Relaxed structures: Ti2Ta2Mo

In Ti2Ta2Mo, a fraction x of the Mo atoms was replaced by Cr. Every composition used one cell of 10 atoms with 2 of these sites, and the atoms and the lattice relaxed.

Ti2Ta2Mo (P-1), relaxed in r2SCAN (our DFT code):
{"group": "P-1", "cell": {"a": 3.208, "b": 5.391, "c": 5.406, "alpha": 85.51, "beta": 72.8, "gamma": 72.73}, "sites": [["Mo", "1a", 0, 0, 0], ["Ta", "2i", 0.2115, 0.1985, 0.3786], ["Ti", "2i", 0.4114, 0.3713, 0.8063]]}

Ti2Ta2Mo (P-1), relaxed in PBEsol (our DFT code):
{"group": "P-1", "cell": {"a": 3.185, "b": 5.34, "c": 5.352, "alpha": 84.64, "beta": 72.78, "gamma": 72.75}, "sites": [["Mo", "1a", 0, 0, 0], ["Ta", "2i", 0.4096, 0.8007, 0.3805], ["Ti", "2i", 0.2151, 0.3738, 0.1954]]}

Ti2Ta2Mo (P-1), relaxed in optPBE-vdW (VASP):
{"group": "P-1", "cell": {"a": 3.224, "b": 5.407, "c": 5.43, "alpha": 84.63, "beta": 72.82, "gamma": 72.72}, "sites": [["Mo", "1a", 0, 0, 0], ["Ta", "2i", 0.41, 0.8002, 0.3804], ["Ti", "2i", 0.2159, 0.3729, 0.1947]]}

Ti2Ta2Mo (P-1), relaxed in HSE06 (our DFT code):
{"group": "P-1", "cell": {"a": 3.201, "b": 5.378, "c": 5.429, "alpha": 84.07, "beta": 72.86, "gamma": 72.78}, "sites": [["Mo", "1a", 0, 0, 0], ["Ta", "2i", 0.4113, 0.8, 0.3779], ["Ti", "2i", 0.2232, 0.3652, 0.1888]]}

Ti2Ta2Mo (P-1), relaxed in HSE12s (our DFT code):
{"group": "P-1", "cell": {"a": 3.201, "b": 5.376, "c": 5.433, "alpha": 84.0, "beta": 72.87, "gamma": 72.74}, "sites": [["Mo", "1a", 0, 0, 0], ["Ta", "2i", 0.4114, 0.8001, 0.3774], ["Ti", "2i", 0.2237, 0.3646, 0.1882]]}

Ti4Ta4CrMo (P-1), relaxed in PBEsol (our DFT code):
{"group": "P-1", "cell": {"a": 5.309, "b": 5.325, "c": 6.289, "alpha": 72.73, "beta": 72.85, "gamma": 85.57}, "sites": [["Cr", "1a", 0, 0, 0], ["Mo", "1b", 0, 0, 0.5], ["Ta", "2i", 0.3753, 0.1985, 0.6112], ["Ta", "2i", 0.3755, 0.1976, 0.1022], ["Ti", "2i", 0.1915, 0.6282, 0.291], ["Ti", "2i", 0.1945, 0.6302, 0.7976]]}

Ti4Ta4CrMo (P-1), relaxed in optPBE-vdW (VASP):
{"group": "P-1", "cell": {"a": 5.388, "b": 5.389, "c": 6.364, "alpha": 72.9, "beta": 72.77, "gamma": 85.59}, "sites": [["Cr", "1a", 0, 0, 0], ["Mo", "1b", 0, 0, 0.5], ["Ta", "2i", 0.1983, 0.3748, 0.1017], ["Ta", "2i", 0.1988, 0.3749, 0.6116], ["Ti", "2i", 0.3685, 0.8062, 0.2025], ["Ti", "2i", 0.3708, 0.8094, 0.709]]}

Ti4Ta4CrMo (P-1), relaxed in HSE06 (our DFT code):
{"group": "P-1", "cell": {"a": 5.364, "b": 5.396, "c": 6.304, "alpha": 73.07, "beta": 73.03, "gamma": 86.16}, "sites": [["Cr", "1a", 0, 0, 0], ["Mo", "1b", 0, 0, 0.5], ["Ta", "2i", 0.198, 0.3702, 0.1004], ["Ta", "2i", 0.1984, 0.3738, 0.6126], ["Ti", "2i", 0.3603, 0.812, 0.2028], ["Ti", "2i", 0.363, 0.8155, 0.7095]]}

Ti4Ta4CrMo (P-1), relaxed in HSE12s (our DFT code):
{"group": "P-1", "cell": {"a": 5.364, "b": 5.405, "c": 6.301, "alpha": 73.12, "beta": 72.96, "gamma": 86.17}, "sites": [["Cr", "1a", 0, 0, 0], ["Mo", "1b", 0, 0, 0.5], ["Ta", "2i", 0.198, 0.3695, 0.1007], ["Ta", "2i", 0.1987, 0.3739, 0.6124], ["Ti", "2i", 0.3587, 0.8127, 0.2026], ["Ti", "2i", 0.362, 0.8165, 0.7101]]}

Ti2Ta2Cr (P-1), relaxed in r2SCAN (our DFT code):
{"group": "P-1", "cell": {"a": 3.119, "b": 5.326, "c": 5.344, "alpha": 86.26, "beta": 73.16, "gamma": 73.0}, "sites": [["Cr", "1a", 0, 0, 0], ["Ta", "2i", 0.2181, 0.3677, 0.1955], ["Ti", "2i", 0.4115, 0.8114, 0.3645]]}

Ti2Ta2Cr (P-1), relaxed in PBEsol (our DFT code):
{"group": "P-1", "cell": {"a": 3.098, "b": 5.268, "c": 5.297, "alpha": 84.14, "beta": 73.02, "gamma": 72.92}, "sites": [["Cr", "1a", 0, 0, 0], ["Ta", "2i", 0.4138, 0.3692, 0.8037], ["Ti", "2i", 0.221, 0.1908, 0.3675]]}

Ti2Ta2Cr (P-1), relaxed in optPBE-vdW (VASP):
{"group": "P-1", "cell": {"a": 3.133, "b": 5.35, "c": 5.361, "alpha": 86.02, "beta": 73.02, "gamma": 73.0}, "sites": [["Cr", "1a", 0, 0, 0], ["Ta", "2i", 0.2173, 0.3687, 0.1969], ["Ti", "2i", 0.4117, 0.8104, 0.3657]]}

Ti2Ta2Cr (P-1), relaxed in HSE06 (our DFT code):
{"group": "P-1", "cell": {"a": 3.097, "b": 5.339, "c": 5.37, "alpha": 86.7, "beta": 73.27, "gamma": 73.22}, "sites": [["Cr", "1a", 0, 0, 0], ["Ta", "2i", 0.2177, 0.1978, 0.367], ["Ti", "2i", 0.4128, 0.356, 0.8177]]}

Ti2Ta2Cr (P-1), relaxed in HSE12s (our DFT code):
{"group": "P-1", "cell": {"a": 3.096, "b": 5.336, "c": 5.385, "alpha": 86.64, "beta": 73.32, "gamma": 73.19}, "sites": [["Cr", "1a", 0, 0, 0], ["Ta", "2i", 0.2174, 0.1983, 0.3668], ["Ti", "2i", 0.4135, 0.354, 0.8187]]}
